In5AlP5Bi (P3m1)

This crystal was built from In5AlP5Sb (P3m1; itself made from InP by substitution) by replacing Sb by Bi.

How was it computed?
r2SCAN: meta-GGA DFT (VASP), gave the structure
HSE06: hybrid DFT (VASP), at the r2SCAN geometry
PBEsol: plane-wave DFT (VASP), relaxed for itself
PET-OMAD-S: machine-learned potential, relaxed for itself

Computing times, on virtual CPUs of a shared Intel Xeon server
Method | k-points | One run
r2SCAN (VASP) | 9×9×2 | not given
r2SCAN (GPAW) | 9×9×2 | 3.6 min on 8 CPUs
PBEsol (VASP) | 9×9×2 | not given
TM (VASP) | 9×9×2 | not given
HSE06 (VASP) | 8×8×2 | not given
PET-OMAD-S | n/a | under 1 s on 1 CPU
One run is the wall time to compute the 12-atom cell from scratch, at fixed geometry with those k-points, plus any analysis of its bands, orbitals and charges, which differs between methods. HSE06 (VASP) takes its exact exchange from every second k-point along each axis.

The formation energy's elemental references include orthorhombic P. HSE06 tends to make a metal's bands too wide and its moments too large, so a GGA is often nearer to measurement. The density of states is a broadened average over interpolated bands, and can be 20% or more from the value at the Fermi level itself.

Where are the atoms?
The crystal is trigonal, P3m1 (No. 156), with a = 4.203 Å, c = 20.881 Å. Its sites are Al 1a (0, 0, 0.5046); P 1b (1/3, 2/3, 0.3094), 1c (2/3, 1/3, 0.4735), 1a (0, 0, 0.6175), 1b (1/3, 2/3, 0.7802), 1c (2/3, 1/3, 0.9432); In 1a (0, 0, 0.9831), 1b (1/3, 2/3, 0.1883), 1c (2/3, 1/3, 0.3502), 1b (1/3, 2/3, 0.6576), 1c (2/3, 1/3, 0.8202); Bi 1a (0, 0, 0.1223).

What does the calculation predict?
Formation energy (eV/atom): r2SCAN gives −0.303, PBEsol gives −0.153, PET-OMAD-S gives −0.164
Volume per atom (Å³): r2SCAN gives 26.62, PBEsol gives 26.30, PET-OMAD-S gives 26.19
Bulk modulus (GPa): PET-OMAD-S gives 59
Density of states within 0.4 eV of E_F (states/eV per atom): r2SCAN gives 0.13, HSE06 gives 0.08, PBEsol gives 0.17

It has no band gap in r2SCAN. It has none in HSE06 either.

What is known of its stability?
At 0 K, PET-OMAD-S finds a vibration that is very soft or unstable.